Relaxed structures: LaCuO3

One point defect at a time was put into LaCuO3: O vacancy (site 3 of 3); Cu vacancy; La vacancy. The perfect cell has 40 atoms. Its lattice was held, and the atoms relaxed.

LaCuO3 (P21/c), relaxed in r2SCAN:
{"group": "P2_1/c", "cell": {"a": 7.14, "b": 4.976, "c": 9.356, "beta": 115.58}, "sites": [["Cu", "4e", 0.4098, 0.7201, 0.0313], ["La", "4e", 0.2178, 0.239, 0.1317], ["O", "4e", 0.1492, 0.7231, 0.5167], ["O", "4e", 0.3218, 0.0984, 0.4197], ["O", "4e", 0.4794, 0.0009, 0.8344]]}

A neutral O vacancy (site 3 of 3) in LaCuO3 (P21/c), 40-atom cell, relaxed in r2SCAN:
39
Lattice="-7.1397 4.9763 -0.043 -7.1397 -4.9763 -0.043 3.0499 0 8.4576" pbc="T T T"
O -6.164 1.129 0.096
O -6.201 -3.743 0.218
Cu -4.354 1.415 0.234
Cu -11.529 1.481 0.229
O -9.776 -2.972 0.597
O -9.799 2.055 0.624
La -6.201 -1.042 1.135
La -6.136 3.801 1.089
O -4.099 -0.019 1.317
O -11.331 0.128 1.405
O -5.102 2.461 2.755
La -10.02 1.255 3.022
La -3.157 1.152 3.158
O -6.702 -0.508 3.324
O -6.568 4.48 3.495
O -2.935 -1.464 3.843
Cu -4.821 3.889 3.872
O -10.159 -1.372 3.968
Cu -6.417 -3.889 4.439
Cu -6.368 1.004 4.382
O -8.195 1.297 4.375
O -1.091 1.343 4.417
O -4.639 -4.389 4.703
Cu -4.588 -1.517 4.73
O -4.676 0.434 4.931
La -8.17 -1.279 5.188
La -1.007 -1.35 5.308
O -6.046 -2.404 5.467
O -6.133 2.44 5.504
O -7.174 0.01 7.004
O 0.066 0.024 6.973
La -5.138 1.221 7.238
La -5.091 -3.753 7.323
O -8.612 -1.97 7.725
O -1.478 -1.945 7.742
Cu -6.903 -1.378 8.121
Cu 0.25 -1.339 8.161
O -5.099 -1.084 8.245
O -5.08 3.913 8.254

A neutral O vacancy (site 3 of 3) in LaCuO3 (P21/c), 40-atom cell, relaxed in PBEsol:
39
Lattice="-7.1314 4.9432 -0.0178 -7.1314 -4.9432 -0.0178 3.0169 0 8.3647" pbc="T T T"
O -6.165 1.122 0.099
O -6.2 -3.714 0.223
Cu -4.355 1.404 0.246
Cu -11.519 1.468 0.259
O -9.788 2.034 0.666
O -2.636 1.986 0.661
La -6.185 -1.039 1.127
La -6.122 3.773 1.084
O -4.093 -0.028 1.334
O -11.322 0.116 1.438
O -5.114 2.433 2.739
La -10.047 1.249 3.044
La -3.175 1.15 3.158
O -6.696 -0.528 3.301
O -6.577 4.448 3.471
O -2.949 -1.446 3.838
Cu -4.83 3.864 3.858
O -10.155 -1.351 3.978
Cu -6.368 0.989 4.348
O -8.193 1.283 4.323
Cu -6.431 -3.856 4.419
O -1.114 1.331 4.364
O -4.652 -4.343 4.686
Cu -4.597 -1.51 4.715
O -4.682 0.428 4.916
La -8.164 -1.267 5.143
La -1.006 -1.342 5.244
O -6.052 -2.375 5.454
O -6.134 2.425 5.472
O -7.196 0.018 6.945
O 0.041 0.032 6.888
La -5.174 1.214 7.206
La -5.124 -3.722 7.289
O -8.634 -1.95 7.666
O -1.507 -1.921 7.658
Cu -6.923 -1.369 8.069
Cu 0.224 -1.326 8.085
O -5.117 -1.087 8.193
O -5.097 3.882 8.207

A neutral O vacancy (site 3 of 3) in LaCuO3 (P21/c), 40-atom cell, relaxed in r2SCAN+D4:
39
Lattice="-7.1115 4.9475 -0.0655 -7.1115 -4.9475 -0.0655 3.0646 0 8.4388" pbc="T T T"
O -6.141 1.116 0.084
O -6.179 -3.725 0.218
Cu -4.333 1.397 0.219
Cu -11.478 1.46 0.191
O -9.729 -2.958 0.568
O -9.749 2.042 0.59
La -6.181 -1.055 1.12
La -6.122 3.769 1.075
O -4.076 -0.038 1.296
O -11.275 0.107 1.364
O -5.082 2.431 2.732
La -9.951 1.236 2.965
La -3.12 1.143 3.122
O -6.682 -0.502 3.295
O 0.571 -0.487 3.525
O -2.903 -1.454 3.798
Cu -4.795 3.862 3.844
O -10.104 -1.365 3.912
Cu -6.331 1.007 4.349
Cu -6.382 -3.858 4.407
O -8.158 1.292 4.365
O -1.082 1.337 4.416
O -4.604 -4.354 4.665
Cu -4.549 -1.511 4.689
O -4.637 0.435 4.894
La -8.138 -1.263 5.165
La -1.004 -1.333 5.295
O -6.01 -2.377 5.434
O -6.087 2.446 5.464
O 0.086 0.039 6.949
O -7.126 0.027 6.968
La -5.078 1.222 7.188
La -5.032 -3.726 7.271
O -8.556 -1.96 7.673
O -1.452 -1.939 7.71
Cu -6.849 -1.364 8.077
Cu 0.276 -1.327 8.129
O -5.046 -1.078 8.192
O -5.026 3.887 8.188

A neutral O vacancy (site 3 of 3) in LaCuO3 (P21/c), 40-atom cell, relaxed in HSE06:
39
Lattice="-7.1198 5.0372 -0.0252 -7.1198 -5.0372 -0.0252 3.0206 0 8.4112" pbc="T T T"
O -6.145 1.159 0.105
O -6.178 -3.802 0.203
Cu -4.344 1.461 0.241
Cu -11.51 1.528 0.267
O -9.751 -3.001 0.597
O -9.793 2.093 0.652
La -6.185 -0.983 1.137
La -6.101 3.892 1.072
O -4.106 0.038 1.323
O -11.323 0.199 1.452
O -5.063 2.543 2.732
La -10.045 1.351 3.078
La -3.174 1.154 3.187
O -6.667 -0.497 3.34
O -6.535 4.516 3.502
O -2.897 -1.459 3.82
Cu -4.805 3.922 3.869
O -10.16 -1.453 4.023
O -8.189 1.303 4.347
O -1.042 1.367 4.334
Cu -6.377 -3.988 4.428
Cu -6.375 1.015 4.395
Cu -4.6 -1.55 4.674
O -11.759 0.514 4.716
O -4.682 0.511 4.933
La -8.127 -1.329 5.138
La -1.018 -1.395 5.283
O -6.043 -2.519 5.441
O -6.183 2.436 5.514
O 0.043 -0.018 6.945
O -7.155 -0.041 6.958
La -5.158 1.202 7.217
La -5.116 -3.834 7.316
O -8.598 -1.99 7.709
O -1.494 -1.96 7.724
Cu -6.895 -1.406 8.086
Cu 0.225 -1.365 8.131
O -5.111 -1.071 8.236
O -5.103 3.981 8.26

A neutral Cu vacancy in LaCuO3 (P21/c), 40-atom cell, spin-polarized, relaxed in r2SCAN:
39
Lattice="-7.1397 4.9763 -0.043 -7.1397 -4.9763 -0.043 3.0499 0 8.4576" pbc="T T T"
O -6.142 -3.849 0.104
O -6.143 1.101 0.105
Cu -11.48 1.417 0.179
Cu -4.332 1.352 0.244
O -9.764 1.989 0.561
O -2.63 1.989 0.701
La -6.092 3.794 0.985
La -6.15 -1.197 1.079
O -11.207 0.004 1.272
O -4.14 -0.009 1.42
O -5.077 -2.485 2.774
O -5.177 2.617 2.879
La -10.166 1.306 3.068
La -3.154 1.3 3.142
O -6.529 4.352 3.416
O -6.642 -0.516 3.523
O -10.163 -1.31 4.003
Cu -4.932 -1.19 4.018
Cu -4.825 4.017 3.984
O -3.113 -1.372 4.071
O -8.167 1.566 4.173
Cu -6.462 1.106 4.467
O -1.401 1.204 4.59
O -11.624 0.507 4.95
O -4.767 0.469 4.872
La -8.12 -1.611 5.225
La -1.018 -1.106 5.291
O -5.676 -2.266 5.483
O -6.186 2.488 5.612
O -7.091 -0.132 6.887
O 0.017 0.06 7.102
La -5.067 -3.799 7.239
La -5.113 1.158 7.278
O -1.424 2.904 7.71
O -1.463 -1.961 7.764
Cu -6.881 -1.427 8.128
Cu 0.267 -1.388 8.154
O -5.068 3.855 8.231
O -5.101 -1.104 8.31

A neutral Cu vacancy in LaCuO3 (P21/c), 40-atom cell, spin-polarized, relaxed in PBEsol:
39
Lattice="-7.1314 4.9432 -0.0178 -7.1314 -4.9432 -0.0178 3.0169 0 8.3647" pbc="T T T"
O -6.147 -3.799 0.11
O -6.132 1.095 0.118
Cu -4.319 1.346 0.241
Cu -11.47 1.409 0.205
O -9.753 1.978 0.602
O -2.613 1.968 0.692
La -6.106 3.79 1.032
La -6.129 -1.199 1.081
O -11.194 -0.002 1.305
O -4.097 -0.027 1.398
O -5.07 -2.478 2.758
O -5.143 2.532 2.829
La -10.187 1.268 3.104
La -3.17 1.28 3.134
O -6.554 4.325 3.373
O -6.636 -0.523 3.499
Cu -4.858 3.954 3.937
O -10.164 -1.311 3.989
Cu -4.931 -1.205 4.03
O -3.101 -1.368 4.06
O -8.186 1.497 4.183
Cu -6.459 1.083 4.447
O -1.427 1.218 4.538
O -11.663 0.476 4.929
O -4.763 0.463 4.867
La -8.125 -1.558 5.201
La -0.984 -1.094 5.178
O -5.759 -2.215 5.507
O -6.176 2.475 5.576
O -7.123 -0.086 6.865
O -0.027 0.074 7.014
La -5.094 -3.763 7.155
La -5.127 1.17 7.256
O -1.459 2.912 7.646
O -1.493 -1.939 7.674
Cu -6.901 -1.398 8.091
Cu 0.233 -1.368 8.076
O -5.09 3.829 8.169
O -5.121 -1.068 8.292

A neutral Cu vacancy in LaCuO3 (P21/c), 40-atom cell, spin-polarized, relaxed in r2SCAN+D4:
39
Lattice="-7.1115 4.9475 -0.0655 -7.1115 -4.9475 -0.0655 3.0646 0 8.4388" pbc="T T T"
O -6.123 -3.829 0.097
O -6.123 1.095 0.102
Cu -11.432 1.399 0.141
Cu -4.313 1.338 0.232
O -9.717 1.975 0.528
O -2.612 1.982 0.692
La -6.08 3.762 0.973
La -6.135 -1.202 1.064
O -11.154 -0.016 1.229
O -4.116 -0.024 1.403
O -5.047 -2.49 2.745
O -5.151 2.587 2.855
La -10.102 1.285 3.014
La -3.114 1.291 3.11
O -6.505 4.332 3.386
O -6.603 -0.513 3.487
O -10.11 -1.3 3.947
O -3.078 -1.368 4.029
Cu -4.894 -1.189 3.979
Cu -4.802 3.99 3.956
O -8.124 1.548 4.153
Cu -6.414 1.105 4.432
O -1.38 1.203 4.576
O -4.721 0.466 4.836
O -11.565 0.508 4.894
La -8.081 -1.584 5.189
La -1.008 -1.097 5.281
O -5.642 -2.246 5.448
O -6.135 2.491 5.572
O -7.048 -0.107 6.845
O 0.033 0.074 7.082
La -5.016 -3.767 7.196
La -5.053 1.162 7.227
O -1.438 -1.953 7.731
O -1.401 2.889 7.681
Cu -6.832 -1.407 8.081
Cu 0.289 -1.376 8.128
O -5.02 3.833 8.176
O -5.051 -1.092 8.254

A neutral La vacancy in LaCuO3 (P21/c), 40-atom cell, spin-polarized, relaxed in r2SCAN:
39
Lattice="-7.1397 4.9763 -0.043 -7.1397 -4.9763 -0.043 3.0499 0 8.4576" pbc="T T T"
O -6.148 -3.814 0.144
O -6.094 1.048 0.133
Cu -11.448 1.386 0.19
Cu -4.287 1.36 0.26
O -9.712 -2.965 0.558
O -9.746 2.029 0.63
La -6.154 -1.223 1.095
La -6.164 3.794 1.094
O -3.906 -0.104 1.267
O -11.238 0.023 1.336
O -5.08 -2.544 2.814
O -5.084 2.501 2.763
La -10.103 1.153 3.17
La -3.014 1.506 3.185
O -6.376 -0.358 3.294
O 0.553 -0.505 3.541
O -10.223 -1.284 3.87
O -7.979 1.735 3.863
Cu -4.876 3.894 3.895
Cu -4.937 -1.233 4.069
O -1.132 1.071 4.323
Cu -6.455 -3.886 4.379
Cu -6.355 1.114 4.375
O -3.282 -1.798 4.589
O -4.739 -4.502 4.875
O -4.702 0.425 4.923
La -1.079 -1.305 5.309
O -6.175 -2.401 5.358
O -6.18 2.435 5.615
O 0.037 0.035 7.056
La -5.04 -3.744 7.198
O -7.311 0.158 7.27
La -5.051 1.21 7.284
O -1.447 -1.976 7.796
O -1.486 2.958 7.931
Cu -6.931 -1.376 8.126
Cu 0.245 -1.321 8.235
O -5.109 -1.089 8.159
O -5.088 3.911 8.24

A neutral La vacancy in LaCuO3 (P21/c), 40-atom cell, spin-polarized, relaxed in PBEsol:
39
Lattice="-7.1314 4.9432 -0.0178 -7.1314 -4.9432 -0.0178 3.0169 0 8.3647" pbc="T T T"
O -6.143 -3.782 0.148
O -6.121 1.089 0.161
Cu -11.425 1.346 0.193
Cu -4.309 1.379 0.303
O -9.713 -2.95 0.61
O -9.721 2.005 0.679
La -6.099 -1.194 1.089
La -6.157 3.769 1.078
O -11.238 0.007 1.384
O -3.982 -0.041 1.383
O -5.105 -2.562 2.8
O -5.112 2.462 2.756
La -10.117 1.145 3.17
La -3.055 1.432 3.158
O -6.447 -0.408 3.325
O 0.532 -0.5 3.488
O -10.243 -1.279 3.841
O -8.005 1.713 3.867
Cu -4.9 3.844 3.9
Cu -4.957 -1.242 4.057
Cu -6.439 -3.84 4.349
O -1.129 1.065 4.259
Cu -6.374 1.096 4.351
O -3.243 -1.721 4.474
O -4.73 -4.473 4.856
O -4.723 0.417 4.896
La -1.077 -1.274 5.244
O -6.116 -2.382 5.355
O -6.142 2.453 5.531
O 0.018 0.027 6.97
La -5.097 -3.709 7.18
O -7.3 0.191 7.231
La -5.091 1.195 7.256
O -1.462 -1.97 7.7
O -1.509 2.97 7.837
Cu -6.938 -1.352 8.079
Cu 0.243 -1.348 8.12
O -5.106 -1.094 8.116
O -5.089 3.863 8.166

A neutral La vacancy in LaCuO3 (P21/c), 40-atom cell, spin-polarized, relaxed in r2SCAN+D4:
39
Lattice="-7.1115 4.9475 -0.0655 -7.1115 -4.9475 -0.0655 3.0646 0 8.4388" pbc="T T T"
O -6.124 -3.796 0.136
O -6.073 1.041 0.121
Cu -4.266 1.348 0.24
Cu -11.397 1.366 0.152
O -9.666 -2.944 0.521
O -9.7 2.02 0.603
La -6.139 -1.222 1.08
La -6.149 3.759 1.078
O -3.881 -0.12 1.246
O -11.185 0.004 1.3
O -5.053 2.475 2.735
O -5.056 -2.546 2.789
La -10.041 1.138 3.123
La -2.981 1.49 3.15
O -6.351 -0.364 3.271
O 0.558 -0.5 3.531
O -10.167 -1.282 3.823
O -7.929 1.74 3.816
Cu -4.847 3.865 3.869
Cu -4.915 -1.238 4.05
Cu -6.417 -3.855 4.35
Cu -6.315 1.115 4.341
O -1.119 1.077 4.322
O -3.266 -1.805 4.582
O -4.702 -4.479 4.845
O -4.666 0.421 4.89
O -6.142 -2.372 5.337
La -1.068 -1.29 5.297
O -6.133 2.44 5.575
O 0.059 0.051 7.03
La -4.976 -3.705 7.147
O -7.258 0.172 7.204
La -4.998 1.212 7.234
O -1.421 -1.967 7.765
O -1.46 2.942 7.886
Cu -6.878 -1.362 8.062
O -5.055 -1.083 8.1
Cu 0.266 -1.302 8.212
O -5.042 3.897 8.19
